Relaxed structures: LuAgSe2

Films of LuAgSe2 with (001) faces were cut to different thicknesses. Each has the bulk's composition, and bare surfaces. Indices refer to the conventional cell of the ordered crystal (P212121). The in-plane lattice was held at the bulk's, and all atoms relaxed.

LuAgSe2 (P212121), relaxed in r2SCAN (VASP):
{"group": "P2_12_12_1", "cell": {"a": 4.147, "b": 6.806, "c": 13.577}, "sites": [["Ag", "4a", 0.0127, 0.7912, 0.1234], ["Lu", "4a", 0.2259, 0.2881, 0.1288], ["Se", "4a", 0.226, 0.4163, 0.7739], ["Se", "4a", 0.2305, 0.0165, 0.9719]]}

LuAgSe2 (P212121), relaxed in PBEsol (GPAW):
{"group": "P2_12_12_1", "cell": {"a": 4.13, "b": 6.602, "c": 13.406}, "sites": [["Ag", "4a", 0.0123, 0.7896, 0.1303], ["Lu", "4a", 0.2053, 0.2915, 0.1266], ["Se", "4a", 0.2064, 0.4165, 0.7748], ["Se", "4a", 0.2144, 0.0062, 0.9727]]}

The (001) surface of LuAgSe2 (P212121), 6.7 Å film, relaxed in r2SCAN (VASP):
8
Lattice="4.147 0 0 0 6.8087 0 0 0 18.9763" pbc="T T F"
Se 1.037 3.647 6.299
Ag 1.037 1.632 7.756
Lu 3.11 4.456 7.879
Se 1.037 6.203 8.923
Se 3.11 2.798 10.053
Lu 1.037 1.051 11.097
Ag 3.11 5.036 11.22
Se 3.11 0.243 12.678

The (001) surface of LuAgSe2 (P212121), 6.7 Å film, relaxed in PBEsol (GPAW):
8
Lattice="4.1302 0 0 0 6.6017 0 0 0 18.9763" pbc="T T F"
Se 1.033 3.465 6.268
Lu 3.098 4.275 7.809
Ag 1.033 1.757 8.097
Se 1.033 5.956 8.979
Se 3.098 2.655 9.997
Ag 3.098 5.057 10.88
Lu 1.033 0.974 11.167
Se 3.098 0.165 12.708

The (001) surface of LuAgSe2 (P212121), 13.4 Å film, relaxed in r2SCAN (VASP):
16
Lattice="4.147 0 0 0 6.8087 0 0 0 25.6826" pbc="T T F"
Se 0.917 3.832 6.239
Ag 0.806 1.858 7.797
Lu 2.999 4.661 7.805
Se 0.935 6.359 8.945
Se 2.956 2.88 9.853
Lu 0.885 1.399 11.086
Ag 4.132 4.898 11.13
Se 2.959 0.106 12.458
Se 0.885 3.298 13.224
Lu 2.958 2.006 14.596
Ag 2.058 5.315 14.553
Se 0.883 0.524 15.829
Se 3.008 3.854 16.737
Ag 2.88 1.546 17.886
Lu 0.925 5.552 17.878
Se 2.991 6.381 19.443

The (001) surface of LuAgSe2 (P212121), 13.4 Å film, relaxed in PBEsol (GPAW):
16
Lattice="4.1302 0 0 0 6.6017 0 0 0 25.6826" pbc="T T F"
Se 0.927 3.681 6.257
Lu 3.001 4.486 7.823
Ag 0.798 1.903 8.01
Se 0.957 6.131 8.98
Se 2.92 2.742 9.88
Ag 0.013 4.75 11.052
Lu 0.855 1.312 11.159
Se 2.921 0.025 12.504
Se 0.856 3.276 13.179
Lu 2.92 1.989 14.524
Ag 2.078 5.152 14.631
Se 0.855 0.558 15.802
Se 3.022 3.772 16.703
Ag 2.863 1.398 17.672
Lu 0.936 5.417 17.86
Se 2.992 6.222 19.426

The (001) surface of LuAgSe2 (P212121), 20.1 Å film, relaxed in r2SCAN (VASP):
24
Lattice="4.147 0 0 0 6.8087 0 0 0 32.3889" pbc="T T F"
Se 0.988 3.767 6.184
Ag 0.875 1.796 7.745
Lu 3.069 4.597 7.749
Se 1.006 6.295 8.893
Se 3.025 2.814 9.798
Lu 0.95 1.343 11.04
Ag 0.083 4.822 11.075
Se 3.028 0.027 12.401
Se 0.956 3.214 13.17
Lu 3.016 1.899 14.54
Ag 2.115 5.3 14.474
Se 0.942 0.491 15.859
Se 3.205 3.896 16.53
Lu 1.131 5.303 17.849
Ag 2.032 1.896 17.915
Se 3.191 6.618 19.219
Se 1.119 3.431 19.988
Ag 4.064 1.417 21.314
Lu 3.197 4.748 21.349
Se 1.122 6.218 22.591
Se 3.141 2.89 23.496
Lu 1.078 1.192 24.64
Ag 3.272 5.2 24.644
Se 3.159 0.363 26.205

The (001) surface of LuAgSe2 (P212121), 20.1 Å film, relaxed in PBEsol (GPAW):
24
Lattice="4.1302 0 0 0 6.6017 0 0 0 32.3889" pbc="T T F"
Se 0.975 3.628 6.254
Lu 3.049 4.434 7.821
Ag 0.844 1.846 8.004
Se 1.005 6.076 8.979
Se 2.966 2.69 9.876
Ag 0.093 4.675 11.057
Lu 0.897 1.266 11.154
Se 2.969 6.561 12.483
Se 0.887 3.193 13.194
Lu 2.921 1.875 14.536
Ag 2.106 5.132 14.594
Se 0.857 0.485 15.851
Se 3.274 3.786 16.538
Ag 2.024 1.831 17.795
Lu 1.21 5.175 17.853
Se 3.243 6.494 19.195
Se 1.162 3.26 19.905
Lu 3.233 4.567 21.235
Ag 4.037 1.374 21.331
Se 1.164 5.99 22.513
Se 3.125 2.775 23.41
Ag 3.286 5.147 24.385
Lu 1.081 1.133 24.568
Se 3.155 0.327 26.135
